CrRePt6 (P4/mmm)

CrRePt6 was built from CrMnNi6 (P4/mmm) by replacing Ni by Pt, then replacing Mn by Re.

GPAW relaxed the cell in PBEsol, with GPAW's PBE PAW data sets, plane waves to 550 eV, Gaussian smearing of 0.1 eV. That geometry also served for r2SCAN (Quantum ESPRESSO). A copy was also relaxed with the machine-learned potential PET-OMat-S and rMS-RPBEl (VASP).

Computing times, on virtual CPUs of a shared Intel Xeon server
Method | k-points | One run
PBEsol (GPAW) | 9×9×5 | 2.5 min on 8 CPUs
r2SCAN (Quantum ESPRESSO) | 9×9×5 | not given
rMS-RPBEl (VASP) | 9×9×5 | not given
PET-OMat-S | n/a | under 1 s on 1 CPU
PBEsol+DMFT (w2dynamics) | 10×10×6 | not given
One run is the wall time to compute the 8-atom cell from scratch, at fixed geometry with those k-points, plus any analysis of its bands, orbitals and charges, which differs between methods. DMFT's k-points and times are for primitive cells, which can have fewer atoms, and one run covers its bands and all the iterations of its loop.

rMS-RPBEl is a regularised meta-GGA “made simple”, meant for molecules on metals. The density of states is a broadened average over interpolated bands, and can be 20% or more from the value at the Fermi level itself. The spins were started parallel, and another order may lie lower.

The crystal is tetragonal (P4/mmm). Its primitive cell in extended XYZ format, in Å:
8
Lattice="0 -2.7486 2.7486 0 2.7486 2.7486 -7.8069 0 0" pbc="T T T"
Cr 0 0 0
Re -3.903 0 0
Pt 0 0 2.749
Pt -3.903 0 2.749
Pt -1.977 1.374 1.374
Pt -5.829 1.374 1.374
Pt -1.977 -1.374 1.374
Pt -5.829 -1.374 1.374

At 0 K, PET-OMat-S finds no imaginary vibration in a supercell of 32 atoms.

Property | PBEsol | PET-OMat-S | r2SCAN | rMS-RPBEl
Formation energy (eV/atom) | −0.083 | −0.098 | n/a | −0.156
Spin moment per atom (μB) | 0.52 | n/a | 0.69 | 0.54
Volume per atom (Å³) | 14.75 | 15.31 | n/a | 14.76
Bulk modulus (GPa) | n/a | 206 | n/a | n/a
Density of states at E_F (states/eV per atom) | 0.95 | n/a | 0.79 | 0.85

It has no band gap in PBEsol, and the states at the Fermi level are mainly Pt d and Re d. The hybrid HSE06 in the program VASP has no result, as it failed a test of convergence. Dynamical mean-field theory (PBEsol+DMFT in w2dynamics; U = 4.5 eV and J = 0.7 eV on Cr d) describes the paramagnet at 600 K. Such results depend on U and J. The paramagnet is a metal whose carriers scatter off the localised d electrons of Cr, so no mass enhancement is given. It has unscreened d moments of up to 4.1 μB.